Crystal record: TlKIn2O2 (Cm)

TlKIn2O2 was modelled from CsRbIn2O2 (Cm) by replacing Rb by K, then replacing Cs by Tl.

Method
Structure relaxed by r2SCAN in the program VASP. Relaxed separately: PBEsol (VASP) and the machine-learned potential MACE-MPA-0.

Computing times, on virtual CPUs of a shared Intel Xeon server
Method | k-points | One run
r2SCAN (VASP) | 10×6×10 | not given
r2SCAN (GPAW) | 10×6×10 | 17 min on 8 CPUs
PBEsol (VASP) | 10×6×10 | not given
LAK (VASP) | 10×6×10 | not given
MS-PBEl (VASP) | 10×6×10 | not given
HSE06 (VASP) | 6×3×6 | not given
MACE-MPA-0 | n/a | under 1 s on 1 CPU
One run is the wall time to compute the 6-atom cell from scratch, at fixed geometry with those k-points, plus any analysis of its bands, orbitals and charges, which differs between methods.

The density of states is a broadened average over interpolated bands, and can be 20% or more from the value at the Fermi level itself.

Structure
data_TlKIn2O2
_symmetry_space_group_name_H-M 'Cm'
_symmetry_Int_Tables_number 8
_cell_length_a 12.64
_cell_length_b 3.445
_cell_length_c 6.464
_cell_angle_alpha 90
_cell_angle_beta 105.45
_cell_angle_gamma 90
loop_
_atom_site_label
_atom_site_fract_x
_atom_site_fract_y
_atom_site_fract_z
O1 0.6475 0 0.8543
O2 0.1481 0 0.4818
K1 0.7591 0 0.2984
In1 0.537 0 0.5186
In2 0.25 0 0.8088
Tl1 0.9878 0 0.0066

Properties
Property | Method and value
Formation energy (eV/atom) | r2SCAN gives −1.049, PBEsol gives −0.925, MACE-MPA-0 gives −0.970
Volume per atom (Å³) | r2SCAN gives 22.61, PBEsol gives 21.76, MACE-MPA-0 gives 23.82
Density of states at E_F (states/eV per atom) | r2SCAN gives 0.09, PBEsol gives 0.13

It has no band gap in r2SCAN, and the states at the Fermi level are mainly In s and O p.

Stability
At 0 K, MACE-MPA-0 finds a vibration that is very soft or unstable.